Crystal record: PtCu5Sn6 (C2/m)

The starting structure is that of SnCu (P6_3/mmc), with 1/6 of the Cu replaced by Pt in one ordered arrangement.

We optimised the atoms and lattice with plane-wave PBEsol in GPAW, keeping the symmetry. For comparison we relaxed it with the machine-learned potential MACE-MPA-0.

Computing times, on virtual CPUs of a shared server
Method | k-points | One run
PBEsol (GPAW) | 9×9×4 | 5.8 min on 8 CPUs
MACE-MPA-0 | n/a | under 1 s on 1 CPU
One run is the wall time to compute the 12-atom cell from scratch, at fixed geometry with those k-points, plus any analysis of its bands, orbitals and charges, which differs between methods.

The density of states is a broadened average over interpolated bands, and can be 20% or more from the value at the Fermi level itself.

The crystal is monoclinic (C2/m). Its primitive cell in extended XYZ format, in Å:
12
Lattice="-2.0597 -6.2123 0.0066 2.0597 -6.2123 0.0066 0 -0.0546 8.719" pbc="T T T"
Cu 0 -10.318 7.251
Cu 0 -8.316 5.802
Cu 0 -6.24 4.366
Cu 0 -4.163 2.93
Cu 0 -2.161 1.481
Sn 0 -5.878 6.997
Sn 0 -10.732 4.591
Sn 0 -1.747 4.141
Sn 0 -6.601 1.735
Sn 0 -10.028 1.246
Sn 0 -2.451 7.487
Pt 0 0 0

At 0 K, MACE-MPA-0 finds no imaginary vibration in a supercell of 48 atoms.

Formation energy (eV/atom): PBEsol gives −0.169, MACE-MPA-0 gives −0.121
Volume per atom (Å³): PBEsol gives 18.59, MACE-MPA-0 gives 19.66
Bulk modulus (GPa): MACE-MPA-0 gives 76
Density of states within 0.4 eV of E_F (states/eV per atom): PBEsol gives 0.34

It has no band gap in PBEsol.